SnPbBi2O4Cl2 (Amm2)

This crystal was built from PbSbO2Cl (Cmcm) by replacing 50% of the Pb by Sn in an ordered pattern, then replacing Sb by Bi.

How was it computed?
r2SCAN: meta-GGA DFT (VASP), gave the structure
PBE0@PBE: hybrid DFT (GPAW), at the r2SCAN geometry
PBEsol: plane-wave DFT (VASP), relaxed for itself

Computing times, on virtual CPUs of a shared Intel Xeon server
Method | k-points | One run
r2SCAN (VASP) | 6×6×5 | not given
PBEsol (VASP) | 6×6×5 | not given
LAK (VASP) | 6×6×5 | not given
PBE0@PBE (GPAW) | 3×3×3 | 4.2 min on 4 CPUs
One run is the wall time to compute the 10-atom cell from scratch, at fixed geometry with those k-points, plus any analysis of its bands, orbitals and charges, which differs between methods.

The PBE0@PBE k-mesh misses a band edge, which was reached by a step of 0.12 eV along the r2SCAN bands. Spin-orbit coupling is left out of the properties listed below, though the crystal holds Bi and Pb.

Where are the atoms?
The crystal is orthorhombic (Amm2). Its primitive cell in fractional coordinates:
a, b, c = 6.809, 6.809, 5.564 Å; α, β, γ = 90°, 90°, 131.63°
O 0.2414 0.2424 0.4955
O 0.7576 0.7586 0.0045
O 0.7576 0.7586 0.4955
O 0.2414 0.2424 0.0045
Cl 0.2406 0.7594 0.75
Cl 0.7352 0.2648 0.25
Bi 0.0958 0.9042 0.25
Bi 0.9115 0.0885 0.75
Sn 0.407 0.593 0.25
Pb 0.6117 0.3883 0.75

What is known of its stability?
At 0 K, the machine-learned potential MACE-MPA-0 finds no imaginary vibration in a supercell of 80 atoms.

What does the calculation predict?
Property | r2SCAN | PBE0@PBE | PBEsol
Band gap (eV) | 1.86 | 3.04 | 1.29
Formation energy (eV/atom) | −1.418 | n/a | −1.342
Volume per atom (Å³) | 19.28 | n/a | 18.62
Harmonic-mean electron mass (m_e) | 0.365 | n/a | 0.316

In r2SCAN the gap is indirect; the valence edge is mainly O p, Sn s and Cl p.